Relaxed structures: Zr2TaWC4

In Zr2TaWC4, one Ta atom in 4 was replaced by Nb or Mo. All runs used one cell of 32 atoms, in which the atoms and the lattice relaxed.

Zr2TaWC4 (P2/m), relaxed in r2SCAN:
{"group": "P2/m", "cell": {"a": 5.552, "b": 3.206, "c": 5.588, "beta": 109.37}, "sites": [["C", "2m", 0.2463, 0, 0.7348], ["C", "2n", 0.2576, 0.5, 0.267], ["Ta", "1f", 0, 0.5, 0.5], ["W", "1g", 0.5, 0, 0.5], ["Zr", "1a", 0, 0, 0], ["Zr", "1e", 0.5, 0.5, 0]]}

Zr2TaWC4 (P2/m), relaxed in HISS:
{"group": "P2/m", "cell": {"a": 5.511, "b": 3.183, "c": 5.55, "beta": 109.34}, "sites": [["C", "2m", 0.2466, 0, 0.7353], ["C", "2n", 0.2577, 0.5, 0.2666], ["Ta", "1f", 0, 0.5, 0.5], ["W", "1g", 0.5, 0, 0.5], ["Zr", "1a", 0, 0, 0], ["Zr", "1e", 0.5, 0.5, 0]]}

Zr2TaWC4 (P2/m), relaxed in HSE06:
{"group": "P2/m", "cell": {"a": 5.525, "b": 3.191, "c": 5.564, "beta": 109.35}, "sites": [["C", "2m", 0.2467, 0, 0.7355], ["C", "2n", 0.2577, 0.5, 0.2664], ["Ta", "1f", 0, 0.5, 0.5], ["W", "1g", 0.5, 0, 0.5], ["Zr", "1a", 0, 0, 0], ["Zr", "1e", 0.5, 0.5, 0]]}

Nb substituting for Ta in Zr2TaWC4 (P2/m), 1 in 4, relaxed in r2SCAN:
{"group": "C2/m", "cell": {"a": 11.105, "b": 12.831, "c": 6.441, "beta": 125.06}, "sites": [["C", "4i", 0.2456, 0, 0.7334], ["C", "4i", 0.2469, 0.5, 0.7345], ["C", "8j", 0.0057, 0.1249, 0.2655], ["C", "8j", 0.0061, 0.374, 0.2641], ["C", "8j", 0.245, 0.2501, 0.7325], ["Nb", "2d", 0, 0.5, 0.5], ["Ta", "2c", 0, 0, 0.5], ["Ta", "4h", 0, 0.25, 0.5], ["W", "8j", 0.2487, 0.3763, 0.4995], ["Zr", "2a", 0, 0, 0], ["Zr", "2b", 0, 0.5, 0], ["Zr", "4g", 0, 0.2494, 0], ["Zr", "8j", 0.2492, 0.3752, 0.9992]]}

Nb substituting for Ta in Zr2TaWC4 (P2/m), 1 in 4, relaxed in PBEsol:
{"group": "C2/m", "cell": {"a": 11.029, "b": 12.742, "c": 6.398, "beta": 125.05}, "sites": [["C", "4i", 0.2458, 0, 0.7337], ["C", "4i", 0.2468, 0.5, 0.7346], ["C", "8j", 0.0059, 0.1249, 0.2651], ["C", "8j", 0.0061, 0.3743, 0.264], ["C", "8j", 0.2453, 0.2501, 0.7329], ["Nb", "2d", 0, 0.5, 0.5], ["Ta", "2c", 0, 0, 0.5], ["Ta", "4h", 0, 0.2501, 0.5], ["W", "8j", 0.249, 0.3759, 0.4997], ["Zr", "2a", 0, 0, 0], ["Zr", "2b", 0, 0.5, 0], ["Zr", "4g", 0, 0.2496, 0], ["Zr", "8j", 0.2494, 0.3751, 0.9994]]}

Nb substituting for Ta in Zr2TaWC4 (P2/m), 1 in 4, relaxed in HISS:
{"group": "C2/m", "cell": {"a": 11.021, "b": 12.737, "c": 6.397, "beta": 125.05}, "sites": [["C", "4i", 0.246, 0, 0.734], ["C", "4i", 0.2469, 0.5, 0.7348], ["C", "8j", 0.0057, 0.1249, 0.265], ["C", "8j", 0.0061, 0.3743, 0.2641], ["C", "8j", 0.2451, 0.2501, 0.7328], ["Nb", "2d", 0, 0.5, 0.5], ["Ta", "2c", 0, 0, 0.5], ["Ta", "4h", 0, 0.2501, 0.5], ["W", "8j", 0.2487, 0.3768, 0.4996], ["Zr", "2a", 0, 0, 0], ["Zr", "2b", 0, 0.5, 0], ["Zr", "4g", 0, 0.2495, 0], ["Zr", "8j", 0.2492, 0.3752, 0.9991]]}

Nb substituting for Ta in Zr2TaWC4 (P2/m), 1 in 4, relaxed in HSE06:
{"group": "C2/m", "cell": {"a": 11.049, "b": 12.768, "c": 6.412, "beta": 125.05}, "sites": [["C", "4i", 0.246, 0, 0.7342], ["C", "4i", 0.2469, 0.5, 0.735], ["C", "8j", 0.0056, 0.1249, 0.2648], ["C", "8j", 0.0059, 0.3743, 0.2638], ["C", "8j", 0.2452, 0.2501, 0.733], ["Nb", "2d", 0, 0.5, 0.5], ["Ta", "2c", 0, 0, 0.5], ["Ta", "4h", 0, 0.2501, 0.5], ["W", "8j", 0.2487, 0.3768, 0.4996], ["Zr", "2a", 0, 0, 0], ["Zr", "2b", 0, 0.5, 0], ["Zr", "4g", 0, 0.2495, 0], ["Zr", "8j", 0.2492, 0.3752, 0.9991]]}

Mo substituting for Ta in Zr2TaWC4 (P2/m), 1 in 4, relaxed in r2SCAN:
{"group": "C2/m", "cell": {"a": 11.087, "b": 12.807, "c": 6.435, "beta": 125.11}, "sites": [["C", "4i", 0.2464, 0.5, 0.7345], ["C", "4i", 0.2466, 0, 0.7351], ["C", "8j", 0.0059, 0.125, 0.2656], ["C", "8j", 0.0063, 0.3744, 0.2645], ["C", "8j", 0.2443, 0.2502, 0.732], ["Mo", "2d", 0, 0.5, 0.5], ["Ta", "2c", 0, 0, 0.5], ["Ta", "4h", 0, 0.2515, 0.5], ["W", "8j", 0.2476, 0.3777, 0.4996], ["Zr", "2a", 0, 0, 0], ["Zr", "2b", 0, 0.5, 0], ["Zr", "4g", 0, 0.2497, 0], ["Zr", "8j", 0.2485, 0.3755, 0.9983]]}

Mo substituting for Ta in Zr2TaWC4 (P2/m), 1 in 4, relaxed in PBEsol:
{"group": "C2/m", "cell": {"a": 11.012, "b": 12.716, "c": 6.39, "beta": 125.09}, "sites": [["C", "4i", 0.2459, 0.5, 0.7339], ["C", "4i", 0.2465, 0, 0.7351], ["C", "8j", 0.006, 0.1251, 0.2651], ["C", "8j", 0.0061, 0.375, 0.2648], ["C", "8j", 0.2448, 0.2501, 0.7324], ["Mo", "2d", 0, 0.5, 0.5], ["Ta", "2c", 0, 0, 0.5], ["Ta", "4h", 0, 0.2512, 0.5], ["W", "8j", 0.2482, 0.3767, 0.4996], ["Zr", "2a", 0, 0, 0], ["Zr", "2b", 0, 0.5, 0], ["Zr", "4g", 0, 0.2501, 0], ["Zr", "8j", 0.2488, 0.3754, 0.9986]]}

Mo substituting for Ta in Zr2TaWC4 (P2/m), 1 in 4, relaxed in HISS:
{"group": "C2/m", "cell": {"a": 10.995, "b": 12.717, "c": 6.392, "beta": 125.11}, "sites": [["C", "4i", 0.247, 0.5, 0.7364], ["C", "4i", 0.2474, 0, 0.7362], ["C", "8j", 0.0061, 0.125, 0.2655], ["C", "8j", 0.0065, 0.3742, 0.2635], ["C", "8j", 0.2441, 0.2503, 0.732], ["Mo", "2d", 0, 0.5, 0.5], ["Ta", "2c", 0, 0, 0.5], ["Ta", "4h", 0, 0.2525, 0.5], ["W", "8j", 0.2474, 0.3792, 0.5], ["Zr", "2a", 0, 0, 0], ["Zr", "2b", 0, 0.5, 0], ["Zr", "4g", 0, 0.2497, 0], ["Zr", "8j", 0.2485, 0.3757, 0.9985]]}

Mo substituting for Ta in Zr2TaWC4 (P2/m), 1 in 4, relaxed in HSE06:
{"group": "C2/m", "cell": {"a": 11.026, "b": 12.745, "c": 6.407, "beta": 125.1}, "sites": [["C", "4i", 0.2467, 0.5, 0.7358], ["C", "4i", 0.2472, 0, 0.7362], ["C", "8j", 0.0059, 0.1251, 0.2651], ["C", "8j", 0.0062, 0.3745, 0.2638], ["C", "8j", 0.2443, 0.2502, 0.7323], ["Mo", "2d", 0, 0.5, 0.5], ["Ta", "2c", 0, 0, 0.5], ["Ta", "4h", 0, 0.2519, 0.5], ["W", "8j", 0.2475, 0.3786, 0.4999], ["Zr", "2a", 0, 0, 0], ["Zr", "2b", 0, 0.5, 0], ["Zr", "4g", 0, 0.2498, 0], ["Zr", "8j", 0.2485, 0.3756, 0.9984]]}
